Orthorhombic Sc2CoNi5B4 from first principles

Sc2CoNi5B4 was built from ScCo3B2 (P6/mmm) by replacing 83.3% of the Co by Ni in an ordered pattern.

Method
The DFT code relaxed the cell in r2SCAN, with the DFT code's soft PAW datasets, plane waves to 500 eV, Gaussian smearing of 0.1 eV. A copy was also relaxed with the hybrid HSE06 and PBEsol.

Computing times, on virtual CPUs of a shared AMD EPYC server
Method | k-points | One run
r2SCAN | 8×8×6 | 1.9 min on 1 CPU
PBEsol | 8×8×6 | 60 s on 1 CPU
r2SCAN+rVV10 | 8×8×6 | 89 s on 1 CPU
HSE06 | 8×8×6 | 1.7 min on 8 CPUs
One run is the wall time to compute the 12-atom cell from scratch, at fixed geometry with those k-points, plus any analysis of its bands, orbitals and charges, which differs between methods.

A machine-learned potential finds that this structure, once disturbed, distorts and gains at least 39 meV per atom. The properties listed below are for a state with no moment on Co or Ni. HSE06 tends to make a metal's bands too wide and its moments too large, so a GGA is often nearer to measurement. The density of states is a broadened average over interpolated bands, and can be 20% or more from the value at the Fermi level itself.

Structure
data_Sc2CoNi5B4
_symmetry_space_group_name_H-M 'Cmmm'
_symmetry_Int_Tables_number 65
_cell_length_a 4.788
_cell_length_b 8.357
_cell_length_c 6.146
_cell_angle_alpha 90
_cell_angle_beta 90
_cell_angle_gamma 90
loop_
_atom_site_label
_atom_site_fract_x
_atom_site_fract_y
_atom_site_fract_z
B1 0 0.3363 0.2514
Sc1 0 0 0.2526
Ni1 0 0.5 0
Co1 0 0.5 0.5
Ni2 0.25 0.25 0
Ni3 0.25 0.25 0.5

Properties
Property | Method and value
Formation energy (eV/atom) | r2SCAN gives −0.519, HSE06 gives −0.456, PBEsol gives −0.568
Volume per atom (Å³) | r2SCAN gives 10.25, HSE06 gives 10.19, PBEsol gives 10.13
Bulk modulus (GPa) | PBEsol gives 227
Density of states within 0.4 eV of E_F (states/eV per atom) | r2SCAN gives 0.47, HSE06 gives 0.33, PBEsol gives 0.51
Shear modulus (GPa) | PBEsol gives 130
Debye temperature from elasticity (K) | PBEsol gives 676

It has no band gap in r2SCAN. It has none in HSE06 either.

Stability
At 0 K, r2SCAN finds it unstable, with imaginary vibration at the zone centre (down to 182i cm⁻¹).